Computed properties of Ti3N (Cmmm)

Ti3N was built from Ti3O (Cmmm) by replacing O by N.

The geometry is from r2SCAN (500 eV cutoff) under symmetry constraints. Values from the hybrid HSE06 follow a separate relaxation.

Computing times, on virtual CPUs of a shared Intel Xeon server
Method | k-points | One run
r2SCAN | 10×10×13 | 70 s on 1 CPU
r2SCAN+D3(BJ)-ATM | 10×10×13 | 47 s on 1 CPU
HSEsol | 8×8×11 | 74 s on 4 CPUs
HSE06 | 8×8×11 | 54 s on 4 CPUs
One run is the wall time to compute the 4-atom cell from scratch, at fixed geometry with those k-points, plus any analysis of its bands, orbitals and charges, which differs between methods.

The plasma energy is the unscreened one, from the bands' slopes on the Fermi surface, which was sampled on a fine grid of its own, and not on the k-mesh. It is not the plasmon's energy, which is shifted by transitions between bands. Among metals that have been measured, Drude fits to optical data mostly come within 10% of such values for simple and noble metals. They are up to about 40% lower for transition metals and their compounds, and lower still for strongly correlated ones. The mean over directions is a root mean square. The resistivity is only the part that phonons cause in a perfect, ordered crystal, by the Boltzmann equation with harmonic phonons and no thermal expansion. In tests, half of 74 compounds measured 1.1 to 2 times r2SCAN's value, or 1.2 to 2.1 times PBEsol's, in part from their defects. A quarter measured more, carbides often several times as much, and a few about a third less than was computed. The mean over directions is the inverse of the mean conductivity, and is near a polycrystal's value. HSE06 tends to make a metal's bands too wide and its moments too large, so a GGA is often nearer to measurement.

Property | r2SCAN | HSE06
Formation energy (eV/atom) | −1.087 | −1.059
Volume per atom (Å³) | 13.69 | 13.54
Resistivity from phonons at 300 K (mean over directions), in μΩ cm | 31.4 | n/a
Drude plasma energy (mean over directions), in eV | 3.57 | n/a

It has no band gap in r2SCAN, and the states at the Fermi level are mainly Ti d. It has none in HSEsol or HSE06 either. The tight-binding model GFN1-xTB has no result, as it relaxes the parent to another structure.

At 0 K, r2SCAN finds no imaginary vibration in a supercell of 144 atoms, though the machine-learned potential MACE-MPA-0 finds almost no stiffness against one strain.

data_Ti3N
_symmetry_space_group_name_H-M 'Cmmm'
_symmetry_Int_Tables_number 65
_cell_length_a 4.357
_cell_length_b 8.476
_cell_length_c 2.967
_cell_angle_alpha 90
_cell_angle_beta 90
_cell_angle_gamma 90
loop_
_atom_site_label
_atom_site_fract_x
_atom_site_fract_y
_atom_site_fract_z
N1 0 0.5 0
Ti1 0 0 0
Ti2 0 0.338 0.5